Monoclinic Na4Lu4Se5S3 from first principles

Na4Lu4Se5S3 was modelled from NaGdSe2 (R-3m) by replacing Gd by Lu, then replacing 37.5% of the Se by S in an ordered pattern.

The geometry is from HSE06 (VASP, 500 eV cutoff) under symmetry constraints. Values from r2SCAN (VASP) and the machine-learned potential PET-OMAD-S follow a separate relaxation.

Computing times, on virtual CPUs of a shared Intel Xeon server
Method | k-points | One run
HSE06 (VASP) | 2×2×2 | 12 min on 16 CPUs
r2SCAN (VASP) | 4×4×4 | 5.4 min on 16 CPUs
HSEsol (VASP) | 2×2×2 | 8.8 min on 16 CPUs
PET-OMAD-S | n/a | under 1 s on 1 CPU
One run is the wall time to compute the 16-atom cell from scratch, at fixed geometry with those k-points, plus any analysis of its bands, orbitals and charges, which differs between methods. Semilocal runs correct the energies, forces and stresses of HSE06 (VASP) for a coarse k-mesh, and a single run's time leaves them out.

The formation energy's elemental references include the S8 molecule. The HSE06 k-mesh is coarse, which can put its gap about 0.05 eV off.

The crystal is monoclinic (Cm). Its primitive cell in POSCAR format:
Na4Lu4Se5S3
1.0
-4.0025 -6.9326 0
-8.004 -0.0006 -0.001
4.0013 2.3116 -6.858
Na S Se Lu
4 3 5 4
Direct
0.0037 0.9956 0.003
0.0028 0.5039 0.0032
0.4989 0.9997 0.9975
0.4965 0.5039 0.0032
0.2622 0.7601 0.2845
0.763 0.7625 0.2886
0.2356 0.2369 0.708
0.2555 0.2557 0.2651
0.7538 0.2557 0.2651
0.2447 0.7427 0.7319
0.7424 0.2441 0.7288
0.7445 0.7427 0.7319
0.0022 0.9974 0.4971
0.9994 0.4993 0.4982
0.4975 0.9974 0.4971
0.4974 0.5022 0.497

Band gap (eV): HSE06 gives 2.91, r2SCAN gives 2.36
Formation energy (eV/atom): HSE06 gives −1.918, r2SCAN gives −1.999, PET-OMAD-S gives −1.593
Volume per atom (Å³): HSE06 gives 23.78, r2SCAN gives 23.46, PET-OMAD-S gives 23.16
Bulk modulus (GPa): PET-OMAD-S gives 41

In HSE06 the gap is direct in this ordered cell; the valence edge is mainly Se p and S p; the conduction edge is mainly Lu d.

At 0 K, PET-OMAD-S finds no imaginary vibration at the zone centre. Its HSE06 energy of mixing from NaLuSe2 and NaLuS2 in the R-3m structure is +9 meV/atom.